Computed properties of NbAsP (P2/m)

This crystal was modelled from NbP2 (C2/m) by making a 1 + 1 superlattice of P and As (010) planes.

Method
We optimised the atoms and lattice with plane-wave r2SCAN in VASP, keeping the symmetry. For comparison we relaxed it with PBEsol (GPAW), the machine-learned potential PET-MAD-S 1.6 and TM (VASP).

Computing times, on virtual CPUs of a shared Intel Xeon server
Method | k-points | One run
r2SCAN (VASP) | 7×3×3 | not given
r2SCAN (GPAW) | 7×3×3 | 5.2 min on 8 CPUs
PBEsol (GPAW) | 7×3×3 | 2 min on 2 CPUs
LAK (VASP) | 7×3×3 | not given
TM (VASP) | 7×3×3 | not given
HSE06 (VASP) | 4×2×2 | not given
PET-MAD-S 1.6 | n/a | under 1 s on 1 CPU
One run is the wall time to compute the 12-atom cell from scratch, at fixed geometry with those k-points, plus any analysis of its bands, orbitals and charges, which differs between methods.

The formation energy's elemental references include orthorhombic P. TM is Tao and Mo's meta-GGA, which comes from an expansion of the density matrix.

Structure
Monoclinic, P2/m (No. 10), with a = 7.701 Å, b = 3.355 Å, c = 8.583 Å, β = 112.1°
As 2m (0.614, 0, 0.140), 2m (0.298, 0, 0.403)
P 2n (0.105, 1/2, 0.633), 2n (0.193, 1/2, 0.094)
Nb 2m (0.039, 0, 0.842), 2n (0.541, 1/2, 0.341)

Stability
At 0 K, PET-MAD-S 1.6 finds no imaginary vibration in a supercell of 48 atoms.

Properties
Property | r2SCAN | PBEsol | PET-MAD-S 1.6 | TM
Formation energy (eV/atom) | −0.670 | −0.676 | −0.664 | −0.685
Volume per atom (Å³) | 17.12 | 16.66 | 17.26 | 16.73
Bulk modulus (GPa) | n/a | n/a | 117 | n/a

It has no band gap in r2SCAN.